Relaxed structures: MgZn5O6

In MgZn5O6, one Zn atom in 15 (site 4 of 5) was replaced by Li, Cu or Ga. All runs used one cell of 36 atoms, in which the atoms and the lattice relaxed.

Li substituting for Zn (site 4 of 5) in MgZn5O6 (P3m1), 1 in 15, relaxed in PBEsol (VASP):
{"group": "P31m", "cell": {"a": 5.604, "c": 15.55}, "sites": [["Li", "1a", 0, 0, 0.3357], ["Mg", "1a", 0, 0, 0.6627], ["Mg", "2b", "1/3", "2/3", 0.6634], ["O", "1a", 0, 0, 0.1271], ["O", "1a", 0, 0, 0.4614], ["O", "1a", 0, 0, 0.791], ["O", "2b", "1/3", "2/3", 0.1272], ["O", "2b", "1/3", "2/3", 0.4611], ["O", "2b", "1/3", "2/3", 0.7915], ["O", "3c", 0, 0.3333, 0.9596], ["O", "3c", 0, 0.3341, 0.627], ["O", "3c", 0, 0.3379, 0.2952], ["Zn", "1a", 0, 0, 0.0004], ["Zn", "2b", "1/3", "2/3", 0.0005], ["Zn", "2b", "1/3", "2/3", 0.333], ["Zn", "3c", 0, 0.3286, 0.499], ["Zn", "3c", 0, 0.3323, 0.1707], ["Zn", "3c", 0, 0.3331, 0.832]]}

Cu substituting for Zn (site 4 of 5) in MgZn5O6 (P3m1), 1 in 15, spin-polarized, relaxed in PBEsol (VASP):
{"group": "P31m", "cell": {"a": 5.622, "c": 15.569}, "sites": [["Cu", "1a", 0, 0, 0.3329], ["Mg", "1a", 0, 0, 0.6647], ["Mg", "2b", "1/3", "2/3", 0.6643], ["O", "1a", 0, 0, 0.1269], ["O", "1a", 0, 0, 0.4604], ["O", "1a", 0, 0, 0.792], ["O", "2b", "1/3", "2/3", 0.1275], ["O", "2b", "1/3", "2/3", 0.4612], ["O", "2b", "1/3", "2/3", 0.7917], ["O", "3c", 0, 0.3331, 0.6274], ["O", "3c", 0, 0.3336, 0.96], ["O", "3c", 0, 0.3354, 0.2947], ["Zn", "1a", 0, 0, 0.9995], ["Zn", "2b", "1/3", "2/3", 0], ["Zn", "2b", "1/3", "2/3", 0.3339], ["Zn", "3c", 0, 0.3324, 0.5004], ["Zn", "3c", 0, 0.3326, 0.1674], ["Zn", "3c", 0, 0.3336, 0.8327]]}

Ga substituting for Zn (site 4 of 5) in MgZn5O6 (P3m1), 1 in 15, relaxed in PBEsol (VASP):
{"group": "P31m", "cell": {"a": 5.631, "c": 15.653}, "sites": [["Ga", "1a", 0, 0, 0.6658], ["Mg", "1a", 0, 0, 0.333], ["Mg", "2b", "1/3", "2/3", 0.3345], ["O", "1a", 0, 0, 0.2071], ["O", "1a", 0, 0, 0.5451], ["O", "1a", 0, 0, 0.8734], ["O", "2b", "1/3", "2/3", 0.2083], ["O", "2b", "1/3", "2/3", 0.5397], ["O", "2b", "1/3", "2/3", 0.8716], ["O", "3c", 0, 0.6659, 0.0394], ["O", "3c", 0, 0.6682, 0.3728], ["O", "3c", 0, 0.6821, 0.7047], ["Zn", "1a", 0, 0, 0.0017], ["Zn", "2b", "1/3", "2/3", 0.0004], ["Zn", "2b", "1/3", "2/3", 0.6657], ["Zn", "3c", 0, 0.6642, 0.498], ["Zn", "3c", 0, 0.6658, 0.1663], ["Zn", "3c", 0, 0.6678, 0.836]]}
